Mg4GaPb (Imma)

Mg4GaPb was built from Mg4GaSn (P4/mmm) by replacing Sn by Pb, then rearranging the Ga and Pb atoms into a pattern of space group Imma.

VASP relaxed the cell in r2SCAN, with PBE PAW potentials (Mg, Ga_d, Pb_d), a 450 eV cutoff, Gaussian smearing of 0.1 eV. A copy was also relaxed with PBEsol (VASP) and the machine-learned potential MACE-MPA-0.

Computing times, on virtual CPUs of a shared Intel Xeon server
Method | k-points | One run
r2SCAN (VASP) | 5×5×5 | not given
r2SCAN (GPAW) | 5×5×5 | 38 min on 8 CPUs
PBEsol (VASP) | 5×5×5 | not given
MACE-MPA-0 | n/a | under 1 s on 1 CPU
One run is the wall time to compute the 24-atom cell from scratch, at fixed geometry with those k-points, plus any analysis of its bands, orbitals and charges, which differs between methods.

The density of states is a broadened average over interpolated bands, and can be 20% or more from the value at the Fermi level itself. The k-mesh alone can make changes of about 3% in the density of states, so its trend here is hardly resolved.

Orthorhombic, Imma (No. 74), with a = 9.394 Å, b = 13.241 Å, c = 9.409 Å
Mg 8h (0, 0.1308, 0.256), 16j (0.258, 0.1250, 0.012), 8h (0, 0.1184, 0.740)
Ga 4c (1/4, 1/4, 1/4), 4b (0, 0, 1/2)
Pb 4d (1/4, 1/4, 3/4), 4a (0, 0, 0)

Property | r2SCAN | PBEsol | MACE-MPA-0
Formation energy (eV/atom) | −0.138 | −0.082 | −0.074
Volume per atom (Å³) | 24.38 | 24.37 | 25.02
Bulk modulus (GPa) | n/a | n/a | 37
Density of states within 0.4 eV of E_F (states/eV per atom) | 0.34 | 0.35 | n/a

It has no band gap in r2SCAN, and the states at the Fermi level are mainly Ga p and Pb p.

At 0 K, MACE-MPA-0 finds no imaginary vibration at the zone centre.